Crystal record: LiGaV2O7 (C2)

The starting structure is that of LiGaAs2O7 (C2), with As replaced by V.

Method
VASP relaxed the atoms and the lattice in PBE+U, with PBE PAW potentials (Li_sv, O, V_pv, Ga_d), a 520 eV cutoff, Gaussian smearing of 0.05 eV, U = 3.25 eV on V d and 4×4×5 k-points along the computed cell's own vectors. r2SCAN was run once at that geometry, with no U, from the same starting spins. The spins are collinear and spin–orbit coupling is left out, so no moment has an orbital part. An atom's moment is the part within a sphere round it, so the atoms' moments needn't add up to the cell's.

Computing times, on virtual CPUs of a shared Intel Xeon server
Method | k-points | Work | Runs | Total CPU time
PBE+U (VASP) | 4×4×5 | 1 cell of 11 atoms, relaxed | 5 | 53 min
r2SCAN (VASP) | 4×4×5 | 1 cell of 11 atoms, fixed geometry | 1 | 10 min
A total includes any relaxation, mostly from another method's geometry, and further runs for band edges, spin states, other properties or references, whose cells and meshes can differ.

The PBE+U formation energy is against the pure elements, each relaxed by the same method but with no U on V. It includes the fitted corrections of Wang et al. (2021) that the Materials Project uses: −0.687 eV for each O and −1.700 eV for each V. In a test on known compounds, such values lay typically 0.05 eV per atom from measured enthalpies, and over 0.18 in one case of ten. It doesn't show whether the crystal is stable against other compounds.

Structure
The crystal is monoclinic, C2 (No. 5), with a = 7.014 Å, b = 8.248 Å, c = 4.901 Å, β = 105.5°. These and the sites are of the conventional cell, and the computed one has 11 atoms.

Element | Site | Position | Spin moment in PBE+U (μB) | Spin moment in r2SCAN (μB)
Li | 2b | 0, 0.2505, 1/2 | 0.00 | 0.00
O | 4c | 0.2581, 0.1036, 0.6624 | 0.00 | 0.00
O | 4c | 0.3528, 0.2825, 0.2412 | 0.00 | 0.00
O | 4c | 0.1053, 0.4408, 0.7746 | 0.00 | 0.00
O | 2a | 0, 0.0528, 0 | 0.00 | 0.00
V | 4c | 0.2890, 0.4681, 0.0926 | 0.00 | 0.00
Ga | 2b | 0, 0.6172, 1/2 | 0.00 | 0.00

Results
Net spin moment of the 11-atom cell: PBE+U gives 0.00 μB, r2SCAN gives 0.00 μB
Formation energy: PBE+U gives −2.346 eV/atom
Volume: PBE+U gives 12.42 Å³ per atom

In PBE+U the state given has no atom with a moment of 0.1 μB or more, and a gap at the computed k-points. Its spins started with sizes of 3 μB on V. The crystal was first relaxed from a start with parallel spins, and two other patterns of signs were then tried at that geometry. Both ended with much the same moments as the first. An order that wasn't tried may lie lower. The relaxation kept the symmetry of the atoms and their starting spins. Any distortions of under 0.02 Å were then averaged out.